Tetragonal NbW5Ga2 from first principles

NbW5Ga2 was built from Mo3Ga (Pm-3n) by replacing Mo by W, then replacing 16.7% of the W by Nb in an ordered pattern.

The geometry is from r2SCAN (VASP, 450 eV cutoff) under symmetry constraints. Values from the machine-learned potential SevenNet-l3i5 follow a separate relaxation.

Computing times, on virtual CPUs of a shared Intel Xeon server
Method | k-points | One run
r2SCAN (VASP) | 8×8×8 | 5.7 min on 2 CPUs
LAK (VASP) | 8×8×8 | 6.3 min on 1 CPU
SevenNet-l3i5 | n/a | under 1 s on 1 CPU
One run is the wall time to compute the 8-atom cell from scratch, at fixed geometry with those k-points, plus any analysis of its bands, orbitals and charges, which differs between methods.

The density of states is a broadened average over interpolated bands, and can be 20% or more from the value at the Fermi level itself.

The crystal is tetragonal (P-4m2). Its primitive cell in fractional coordinates:
a, b, c = 4.974, 5.01, 5.01 Å; α, β, γ = 90°, 90°, 90°
Ga 0.0017 0 0
Ga 0.4983 0.5 0.5
Nb 0.25 0 0.5
W 0.75 0 0.5
W 0.9976 0.5 0.2498
W 0.9976 0.5 0.7502
W 0.5024 0.7498 0
W 0.5024 0.2502 0

At 0 K, SevenNet-l3i5 finds no imaginary vibration in a supercell of 64 atoms. Its r2SCAN energy of mixing from W3Ga and Nb3Ga in the Pm-3n structure is −30 meV/atom.

Formation energy (eV/atom): r2SCAN gives −0.032, SevenNet-l3i5 gives −0.016
Volume per atom (Å³): r2SCAN gives 15.61, SevenNet-l3i5 gives 16.08
Bulk modulus (GPa): SevenNet-l3i5 gives 239
Density of states within 0.4 eV of E_F (states/eV per atom): r2SCAN gives 0.31

It has no band gap in r2SCAN, and the states at the Fermi level are mainly W d.